Crystal record: WTi3Se5Te3 (P3m1)

WTi3Se5Te3 was modelled from WMo3Se5Te3 (P3m1; itself made from MoSe2 by substitution) by replacing Mo by Ti.

We optimised the atoms and lattice with plane-wave rVV10 in the DFT code, keeping the symmetry. We then ran r2SCAN on the result.

Computing times, on virtual CPUs of a shared Intel Xeon (Granite Rapids) server
Method | k-points | One run
rVV10 | 11×11×1 | 1.7 min on 2 CPUs
r2SCAN | 11×11×1 | 1.9 min on 1 CPU
HSE06 | 6×6×1 | 5 min on 2 CPUs
One run is the wall time to compute the 12-atom cell from scratch, at fixed geometry with those k-points, plus any analysis of its bands, orbitals and charges, which differs between methods.

The density of states is a broadened average over interpolated bands, and can be 20% or more from the value at the Fermi level itself. The geometry comes from the rVV10 functional, which tends to make lattice constants too large, by up to about 3%.

data_WTi3Se5Te3
_symmetry_space_group_name_H-M 'P3m1'
_symmetry_Int_Tables_number 156
_cell_length_a 3.563
_cell_length_b 3.563
_cell_length_c 26.553
_cell_angle_alpha 90
_cell_angle_beta 90
_cell_angle_gamma 120
loop_
_atom_site_label
_atom_site_fract_x
_atom_site_fract_y
_atom_site_fract_z
Se1 0 0 0.3164
Se2 0 0 0.9287
Se3 0.3333 0.6667 0.6907
Se4 0 0 0.8073
Se5 0.3333 0.6667 0.5691
Ti1 0 0 0.1221
Ti2 0.3333 0.6667 0.8677
Ti3 0 0 0.6303
Te1 0 0 0.4467
Te2 0.3333 0.6667 0.1929
Te3 0.3333 0.6667 0.0516
W1 0.3333 0.6667 0.3765

Property | rVV10 | r2SCAN
Formation energy (eV/atom) | −0.640 | n/a
Volume per atom (Å³) | 24.33 | n/a
Density of states within 0.4 eV of E_F (states/eV per atom) | 0.56 | 0.44

It has no band gap in rVV10.